Mg6PAs3 (R-3m)

Mg6PAs3 was built from Cd6PAs3 (R-3m; itself made from Cd3As2 by substitution) by replacing Cd by Mg.

PBEsol: plane-wave DFT (GPAW), gave the structure
HSE03: hybrid DFT (our DFT code), at the PBEsol geometry
SevenNet-0: machine-learned potential, relaxed for itself

Computing times, on virtual CPUs of a shared Intel Xeon (Granite Rapids) server
Method | k-points | One run
PBEsol (GPAW) | 5×5×5 | not given
r2SCAN (our DFT code) | 5×5×5 | 64 s on 1 CPU
HSE03 (our DFT code) | 3×3×3 | 3 min on 1 CPU
SevenNet-0 | n/a | 1.3 s on 1 CPU
One run is the wall time to compute the 10-atom cell from scratch, at fixed geometry with those k-points, plus any analysis of its bands, orbitals and charges, which differs between methods.

A machine-learned potential finds that this structure, once disturbed, distorts and gains at least 13 meV per atom. The HSE03 k-mesh misses a band edge, which was reached by a step of 0.15 eV along the PBEsol bands. The formation energy's elemental references include orthorhombic P.

The crystal is trigonal (R-3m). Its primitive cell in JSON:
{"lattice_angstrom": [[4.2955, 2.48, 3.5782], [-4.2955, 2.48, 3.5782], [0.0, -4.9601, 3.5782]], "species": ["P", "As", "As", "As", "Mg", "Mg", "Mg", "Mg", "Mg", "Mg"], "fractional": [[0.5, 0.5, 0.5], [0.0, 0.0, 0.5], [0.0, 0.5, 0.0], [0.5, 0.0, 0.0], [0.7493, 0.7493, 0.2599], [0.2599, 0.7493, 0.7493], [0.2507, 0.2507, 0.7401], [0.7401, 0.2507, 0.2507], [0.2507, 0.7401, 0.2507], [0.7493, 0.2599, 0.7493]]}

Method | Band gap (eV) | Formation energy (eV/atom) | Volume per atom (Å³) | Bulk modulus (GPa)
PBEsol | 0.61 | −0.447 | 22.87 | n/a
HSE03 | 1.16 | n/a | n/a | n/a
SevenNet-0 | n/a | −0.513 | 23.58 | 56

In PBEsol the gap is indirect; the valence edge is mainly As p; the conduction edge is mainly As s and Mg s.

At 0 K, SevenNet-0 finds no imaginary vibration in a supercell of 80 atoms.